Relaxed structures: MgZnO2

Biaxial strain was applied to MgZnO2 in the (001) plane. Positive strain is tensile. The atoms and the rest of the lattice relaxed, so that the only stress is the imposed one.

MgZnO2 (P-4m2), -1% biaxial strain in the (001) plane, relaxed in LDA (VASP):
{"group": "P-4m2", "cell": {"a": 3.184, "c": 4.499}, "sites": [["Mg", "1c", 0.5, 0.5, 0.5], ["O", "2g", 0, 0.5, 0.7478], ["Zn", "1a", 0, 0, 0]]}

MgZnO2 (P-4m2), -1% biaxial strain in the (001) plane, relaxed in r2SCAN (VASP):
{"group": "P-4m2", "cell": {"a": 3.209, "c": 4.569}, "sites": [["Mg", "1c", 0.5, 0.5, 0.5], ["O", "2g", 0, 0.5, 0.7458], ["Zn", "1a", 0, 0, 0]]}

MgZnO2 (P-4m2), -2% biaxial strain in the (001) plane, relaxed in LDA (VASP):
{"group": "P-4m2", "cell": {"a": 3.152, "c": 4.567}, "sites": [["Mg", "1c", 0.5, 0.5, 0.5], ["O", "2g", 0, 0.5, 0.7477], ["Zn", "1a", 0, 0, 0]]}

MgZnO2 (P-4m2), -2% biaxial strain in the (001) plane, relaxed in r2SCAN (VASP):
{"group": "P-4m2", "cell": {"a": 3.177, "c": 4.633}, "sites": [["Mg", "1c", 0.5, 0.5, 0.5], ["O", "2g", 0, 0.5, 0.7457], ["Zn", "1a", 0, 0, 0]]}

MgZnO2 (P-4m2), -3% biaxial strain in the (001) plane, relaxed in LDA (VASP):
{"group": "P-4m2", "cell": {"a": 3.12, "c": 4.633}, "sites": [["Mg", "1c", 0.5, 0.5, 0.5], ["O", "2g", 0, 0.5, 0.7476], ["Zn", "1a", 0, 0, 0]]}

MgZnO2 (P-4m2), -3% biaxial strain in the (001) plane, relaxed in r2SCAN (VASP):
{"group": "P-4m2", "cell": {"a": 3.144, "c": 4.696}, "sites": [["Mg", "1c", 0.5, 0.5, 0.5], ["O", "2g", 0, 0.5, 0.7456], ["Zn", "1a", 0, 0, 0]]}

MgZnO2 (P-4m2), -3% biaxial strain in the (001) plane, other dimensions held, relaxed in LDA (VASP):
{"group": "P-4m2", "cell": {"a": 3.12, "c": 4.428}, "sites": [["Mg", "1c", 0.5, 0.5, 0.5], ["O", "2g", 0, 0.5, 0.747], ["Zn", "1a", 0, 0, 0]]}

MgZnO2 (P-4m2), -3% biaxial strain in the (001) plane, other dimensions held, relaxed in r2SCAN (VASP):
{"group": "P-4m2", "cell": {"a": 3.144, "c": 4.5}, "sites": [["Mg", "1c", 0.5, 0.5, 0.5], ["O", "2g", 0, 0.5, 0.7452], ["Zn", "1a", 0, 0, 0]]}
